Pd2NiPt3Si4 (Amm2)

Pd2NiPt3Si4 was derived from PdNi2Si2 (P4/mbm) by replacing 75% of the Ni by Pt in an ordered pattern.

How was it computed?
r2SCAN: meta-GGA DFT, gave the structure
PBEsol: plane-wave DFT, relaxed for itself
PET-OMat-S: machine-learned potential, relaxed for itself

Computing times, on virtual CPUs of a shared AMD EPYC server
Method | k-points | One run
r2SCAN | 5×5×12 | 2 min on 1 CPU
PBEsol | 5×5×12 | 68 s on 1 CPU
r2SCAN (second run) | 5×5×12 | 2 min on 2 CPUs
PET-OMat-S | n/a | under 1 s on 1 CPU
One run is the wall time to compute the 10-atom cell from scratch, at fixed geometry with those k-points, plus any analysis of its bands, orbitals and charges, which differs between methods.

The properties listed below are for a state with no moment on Ni. The density of states is a broadened average over interpolated bands, and can be 20% or more from the value at the Fermi level itself.

Where are the atoms?
The crystal is orthorhombic (Amm2). Its primitive cell in POSCAR format:
Pd2NiPt3Si4
1.0
6.8047 0.0151 0
0.0151 6.8047 0
0 0 2.9821
Si Pt Ni Pd
4 3 1 2
Direct
0.3446 0.8636 0.5
0.6364 0.1554 0.5
0.1616 0.3384 0.5
0.8487 0.6513 0.5
0.1465 0.6423 0
0.8577 0.3535 0
0.6366 0.8634 0
0.3578 0.1422 0
0.0139 0.0038 0.5
0.4962 0.4861 0.5

What does the calculation predict?
Formation energy (eV/atom): r2SCAN gives −0.488, PBEsol gives −0.561, PET-OMat-S gives −0.492
Volume per atom (Å³): r2SCAN gives 13.81, PBEsol gives 13.66, PET-OMat-S gives 14.17
Bulk modulus (GPa): r2SCAN gives 197, PBEsol gives 208, PET-OMat-S gives 176
Density of states within 0.4 eV of E_F (states/eV per atom): r2SCAN gives 0.16, PBEsol gives 0.18
Shear modulus (GPa): r2SCAN gives 43, PBEsol gives 48, PET-OMat-S gives 35

It has no band gap in r2SCAN.

What is known of its stability?
At 0 K, PBEsol finds no imaginary vibration at the zone centre, though PET-OMat-S finds it unstable, with imaginary vibration in a supercell of 20 atoms (down to 28i cm⁻¹). Its r2SCAN energy of mixing from PdNi2Si2 and PdPt2Si2 in the P4/mbm structure is +15 meV/atom.